Relaxed structures: WTi3Si4

Hydrostatic pressure was applied to WTi3Si4. The atoms and the lattice relaxed at each pressure.

WTi3Si4 (Pmm2), relaxed in LAK (VASP):
{"group": "Pmm2", "cell": {"a": 3.024, "b": 8.141, "c": 4.857}, "sites": [["Si", "2g", 0, 0.2498, 0.6273], ["Si", "2h", 0.5, 0.2435, 0.124], ["Ti", "1b", 0, 0.5, 0.9774], ["Ti", "1c", 0.5, 0, 0.478], ["Ti", "1d", 0.5, 0.5, 0.4734], ["W", "1a", 0, 0, 0.9746]]}

WTi3Si4 (Pmm2), at 2 GPa, relaxed in r2SCAN (VASP):
{"group": "Pmm2", "cell": {"a": 2.984, "b": 8.114, "c": 4.812}, "sites": [["Si", "2g", 0, 0.2498, 0.6276], ["Si", "2h", 0.5, 0.2444, 0.1255], ["Ti", "1b", 0, 0.5, 0.9764], ["Ti", "1c", 0.5, 0, 0.4767], ["Ti", "1d", 0.5, 0.5, 0.4728], ["W", "1a", 0, 0, 0.9738]]}

WTi3Si4 (Pmm2), at 2 GPa, relaxed in PBEsol (VASP):
{"group": "Pmm2", "cell": {"a": 2.925, "b": 8.127, "c": 4.815}, "sites": [["Si", "2g", 0, 0.25, 0.6286], ["Si", "2h", 0.5, 0.246, 0.1301], ["Ti", "1b", 0, 0.5, 0.9732], ["Ti", "1c", 0.5, 0, 0.4736], ["Ti", "1d", 0.5, 0.5, 0.4712], ["W", "1a", 0, 0, 0.9708]]}

WTi3Si4 (Pmm2), at 4 GPa, relaxed in r2SCAN (VASP):
{"group": "Pmm2", "cell": {"a": 2.964, "b": 8.104, "c": 4.792}, "sites": [["Si", "2g", 0, 0.2498, 0.6273], ["Si", "2h", 0.5, 0.2449, 0.1263], ["Ti", "1b", 0, 0.5, 0.9759], ["Ti", "1c", 0.5, 0, 0.4764], ["Ti", "1d", 0.5, 0.5, 0.4729], ["W", "1a", 0, 0, 0.9736]]}

WTi3Si4 (Pmm2), at 4 GPa, relaxed in PBEsol (VASP):
{"group": "Pmm2", "cell": {"a": 2.903, "b": 8.116, "c": 4.801}, "sites": [["Si", "2g", 0, 0.2501, 0.6286], ["Si", "2h", 0.5, 0.2465, 0.1309], ["Ti", "1b", 0, 0.5, 0.9725], ["Ti", "1c", 0.5, 0, 0.4731], ["Ti", "1d", 0.5, 0.5, 0.4709], ["W", "1a", 0, 0, 0.9703]]}

WTi3Si4 (Pmm2), at 6 GPa, relaxed in r2SCAN (VASP):
{"group": "Pmm2", "cell": {"a": 2.946, "b": 8.094, "c": 4.773}, "sites": [["Si", "2g", 0, 0.2499, 0.627], ["Si", "2h", 0.5, 0.2454, 0.1271], ["Ti", "1b", 0, 0.5, 0.9755], ["Ti", "1c", 0.5, 0, 0.4761], ["Ti", "1d", 0.5, 0.5, 0.4729], ["W", "1a", 0, 0, 0.9733]]}

WTi3Si4 (Pmm2), at 6 GPa, relaxed in PBEsol (VASP):
{"group": "Pmm2", "cell": {"a": 2.868, "b": 8.112, "c": 4.807}, "sites": [["Si", "2g", 0, 0.2503, 0.6296], ["Si", "2h", 0.5, 0.2472, 0.1329], ["Ti", "1b", 0, 0.5, 0.9709], ["Ti", "1c", 0.5, 0, 0.4715], ["Ti", "1d", 0.5, 0.5, 0.4699], ["W", "1a", 0, 0, 0.9689]]}

WTi3Si4 (Pmm2), at 8 GPa, relaxed in r2SCAN (VASP):
{"group": "Pmm2", "cell": {"a": 2.928, "b": 8.084, "c": 4.755}, "sites": [["Si", "2g", 0, 0.25, 0.6268], ["Si", "2h", 0.5, 0.2458, 0.1278], ["Ti", "1b", 0, 0.5, 0.9751], ["Ti", "1c", 0.5, 0, 0.4757], ["Ti", "1d", 0.5, 0.5, 0.473], ["W", "1a", 0, 0, 0.973]]}

WTi3Si4 (Pmm2), at 8 GPa, relaxed in PBEsol (VASP):
{"group": "Pmm2", "cell": {"a": 2.848, "b": 8.1, "c": 4.796}, "sites": [["Si", "2g", 0, 0.2504, 0.6297], ["Si", "2h", 0.5, 0.2476, 0.1336], ["Ti", "1b", 0, 0.5, 0.9703], ["Ti", "1c", 0.5, 0, 0.471], ["Ti", "1d", 0.5, 0.5, 0.4696], ["W", "1a", 0, 0, 0.9684]]}

WTi3Si4 (Pmm2), at 8 GPa, relaxed in LAK (VASP):
{"group": "Pmm2", "cell": {"a": 2.961, "b": 8.086, "c": 4.774}, "sites": [["Si", "2g", 0, 0.25, 0.6256], ["Si", "2h", 0.5, 0.2452, 0.1258], ["Ti", "1b", 0, 0.5, 0.9768], ["Ti", "1c", 0.5, 0, 0.4774], ["Ti", "1d", 0.5, 0.5, 0.4746], ["W", "1a", 0, 0, 0.9744]]}
